Computed properties of SrSe4 (C2/c)

SrSe4 was derived from BaO4 (C2/c) by replacing Ba by Sr, then replacing O by Se.

How was it computed?
The geometry is from PBEsol (VASP, 520 eV cutoff) under symmetry constraints. Single-point runs followed with the hybrid HSE06 (VASP), r2SCAN (GPAW) and MS-PBEl (VASP).

Computing times, on virtual CPUs of a shared Intel Xeon server
Method | k-points | One run
PBEsol (VASP) | 6×6×4 | not given
r2SCAN (GPAW) | 6×6×4 | 15 min on 8 CPUs
MS-PBEl (VASP) | 6×6×4 | not given
HSE06 (VASP) | 4×4×2 | not given
One run is the wall time to compute the 10-atom cell from scratch, at fixed geometry with those k-points, plus any analysis of its bands, orbitals and charges, which differs between methods.

MS-PBEl is a meta-GGA “made simple”, meant for molecules on metals. MS-PBEl typically makes a semiconductor's gap 0.7 eV too narrow.

What does the calculation predict?
Band gap (eV): PBEsol gives 0.43, HSE06 gives 1.06, r2SCAN gives 0.65, MS-PBEl gives 0.73
Formation energy (eV/atom): PBEsol gives −0.716
Volume per atom (Å³): PBEsol gives 25.43
Harmonic-mean electron mass (m_e): PBEsol gives 0.246, r2SCAN gives 0.285, MS-PBEl gives 0.298
Harmonic-mean hole mass (m_e): PBEsol gives 0.56, r2SCAN gives 0.57, MS-PBEl gives 0.61

In PBEsol the gap is indirect; the valence edge is mainly Se p; the conduction edge is mainly Se p. The machine-learned potential SevenNet-l3i5 has no result, as it relaxes the crystal to another structure.

Where are the atoms?
The crystal is monoclinic (C2/c). Its primitive cell in fractional coordinates:
a, b, c = 6.258, 6.258, 7.764 Å; α, β, γ = 91.74°, 91.74°, 123.07°
Se 0.9948 0.3631 0.1826
Se 0.0052 0.6369 0.8174
Se 0.6369 0.0052 0.3174
Se 0.3631 0.9948 0.6826
Se 0.7169 0.5418 0.5527
Se 0.2831 0.4582 0.4473
Se 0.4582 0.2831 0.9473
Se 0.5418 0.7169 0.0527
Sr 0.9146 0.0854 0.75
Sr 0.0854 0.9146 0.25